Tetragonal BiInO2Se from first principles

The starting structure is that of Bi2O2Se (I4/mmm), with 1/2 of the Bi replaced by In in one ordered arrangement.

We optimised the atoms and lattice with plane-wave LDA in VASP, keeping the symmetry. For comparison we relaxed it with the machine-learned potential SevenNet-l3i5.

Computing times, on virtual CPUs of a shared Intel Xeon (Granite Rapids) server
Method | k-points | One run
LDA (VASP) | 11×11×11 | not given
r2SCAN (our DFT code) | 11×11×11 | 3.6 min on 1 CPU
SevenNet-l3i5 | n/a | under 1 s on 1 CPU
One run is the wall time to compute the 5-atom cell from scratch, at fixed geometry with those k-points, plus any analysis of its bands, orbitals and charges, which differs between methods.

A machine-learned potential finds that this structure, once disturbed, distorts and gains at least 130 meV per atom. The density of states is a broadened average over interpolated bands, and can be 20% or more from the value at the Fermi level itself.

The crystal is tetragonal, I4mm (No. 107), with a = 3.740 Å, c = 12.050 Å. Its sites are O 4b (0, 1/2, 0.2445); Se 2a (0, 0, 0.0182); In 2a (0, 0, 0.6471); Bi 2a (0, 0, 0.3457).

Method | Formation energy (eV/atom) | Volume per atom (Å³) | Density of states at E_F (states/eV per atom)
LDA | −1.199 | 16.85 | 0.17
SevenNet-l3i5 | −1.009 | 17.88 | n/a

It has no band gap in LDA, and the states at the Fermi level are mainly Se p.

At 0 K, SevenNet-l3i5 finds it unstable, with imaginary vibration at the zone centre (down to 48i cm⁻¹).